Monoclinic EuZnW2O8 from first principles

The starting structure is that of ErCuW2O8 (P2/c), with Er replaced by Eu, and Cu replaced by Zn.

VASP relaxed the atoms and the lattice in PBE+U, with PBE PAW potentials (O, Zn, Eu, W_sv), a 520 eV cutoff, Gaussian smearing of 0.05 eV, U = 6.2 eV on W d, U = 6 eV on Eu f and 5×4×2 k-points along the computed cell's own vectors. The spins are collinear and spin–orbit coupling is left out, so no moment has an orbital part. An atom's moment is the part within a sphere round it, so the atoms' moments needn't add up to the cell's. In a test, a search of spin orders like the one below ended with antiparallel spins for three in four known antiferromagnets, and with parallel ones for seven in eight ferromagnets.

Computing times, on virtual CPUs of a shared server
Method | k-points | Work | Runs | Total CPU time
PBE+U (VASP) | 5×4×2 | 1 cell of 24 atoms, relaxed | 4 | 3.9 h
A total includes any relaxation, mostly from another method's geometry, and further runs for band edges, spin states, other properties or references, whose cells and meshes can differ.

The PBE+U formation energy is against the pure elements, each relaxed by the same method but with no U on W. It includes the fitted corrections of Wang et al. (2021) that the Materials Project uses: −0.687 eV for each O and −4.438 eV for each W. In a test on known compounds, such values lay typically 0.05 eV per atom from measured enthalpies, and over 0.18 in one case of ten. It doesn't show whether the crystal is stable against other compounds.

The crystal is monoclinic (P2/c). Its 24-atom cell in POSCAR format:
EuZnW2O8
1.0
5.049 0 0.0267
0 6.5897 0
-4.5109 0 10.2243
O Zn Eu W
16 2 2 4
Direct
0.2881 0.3091 0.8556
0.7119 0.3091 0.6444
0.7119 0.6909 0.1444
0.2881 0.6909 0.3556
0.8393 0.9293 0.3936
0.1607 0.9293 0.1064
0.1607 0.0707 0.6064
0.8393 0.0707 0.8936
0.7877 0.6415 0.9114
0.2123 0.6415 0.5886
0.2123 0.3585 0.0886
0.7877 0.3585 0.4114
0.3523 0.8936 0.9029
0.6477 0.1064 0.0971
0.6477 0.8936 0.5971
0.3523 0.1064 0.4029
0.5 0.8041 0.25
0.5 0.1959 0.75
0 0.3612 0.25
0 0.6388 0.75
0.2472 0.1569 0.9878
0.7528 0.8431 0.0122
0.7528 0.1569 0.5122
0.2472 0.8431 0.4878

Spin moments in μB, in the same order of atoms:
PBE+U: −0.01 −0.01 −0.01 −0.01 0.00 0.00 0.00 0.00 −0.01 −0.01 −0.01 −0.01 −0.01 −0.01 −0.01 −0.01 0.00 0.00 6.71 6.71 0.03 0.03 0.03 0.03

Property | Method and value
Net spin moment of the 24-atom cell | PBE+U gives 14.00 μB
Formation energy | PBE+U gives −2.393 eV/atom
Volume | PBE+U gives 14.21 Å³ per atom

In PBE+U the state given has parallel spins, and a gap at the computed k-points. Its spins started with sizes of 7 μB on Eu and 0.6 μB on W. The crystal was first relaxed from a start with parallel spins, and one other pattern of signs was then tried at that geometry. The first state is the one given. The other had antiparallel spins that cancel, and lay within 1 meV per atom of Eu of it, above or below. So small a difference leaves the true order open. The relaxation kept the symmetry of the atoms and their starting spins. Any distortions of under 0.02 Å were then averaged out.